Crystal record: Ru3Pd3Al2Ga4 (C2/m)

Ru3Pd3Al2Ga4 was built from RuPdGa2 (P4/mmm) by replacing 33.3% of the Ga by Al in an ordered pattern.

The geometry is from r2SCAN (VASP, 450 eV cutoff) under symmetry constraints. Values from PBEsol (GPAW) and the machine-learned potential PET-OMAD-S follow a separate relaxation.

Computing times, on virtual CPUs of a shared Intel Xeon server
Method | k-points | One run
r2SCAN (VASP) | 8×6×8 | not given
PBEsol (GPAW) | 8×6×8 | 4.9 min on 8 CPUs
PET-OMAD-S | n/a | under 1 s on 1 CPU
One run is the wall time to compute the 12-atom cell from scratch, at fixed geometry with those k-points, plus any analysis of its bands, orbitals and charges, which differs between methods.

The density of states is a broadened average over interpolated bands, and can be 20% or more from the value at the Fermi level itself.

{"space_group": "C2/m (No. 12)", "abc_angstrom": [12.942, 4.313, 5.948], "angles": [90, 90.05, 90], "sites": [["Al", "4i", 0.1667, 0, 0.2331], ["Ga", "4i", 0.5015, 0, 0.2361], ["Ga", "4i", 0.1682, 0, 0.7653], ["Ru", "4i", 0.3338, 0, 0.0029], ["Ru", "2a", 0, 0, 0], ["Pd", "4i", 0.3323, 0, 0.5014], ["Pd", "2c", 0, 0, 0.5]]}

At 0 K, PET-OMAD-S finds no imaginary vibration in a supercell of 24 atoms.

Property | Method and value
Formation energy (eV/atom) | r2SCAN gives −0.649, PBEsol gives −0.636, PET-OMAD-S gives −0.642
Volume per atom (Å³) | r2SCAN gives 13.83, PBEsol gives 13.73, PET-OMAD-S gives 13.65
Bulk modulus (GPa) | PET-OMAD-S gives 177
Density of states within 0.4 eV of E_F (states/eV per atom) | r2SCAN gives 0.22, PBEsol gives 0.26

It has no band gap in r2SCAN, and the states at the Fermi level are mainly Ru d and Pd d.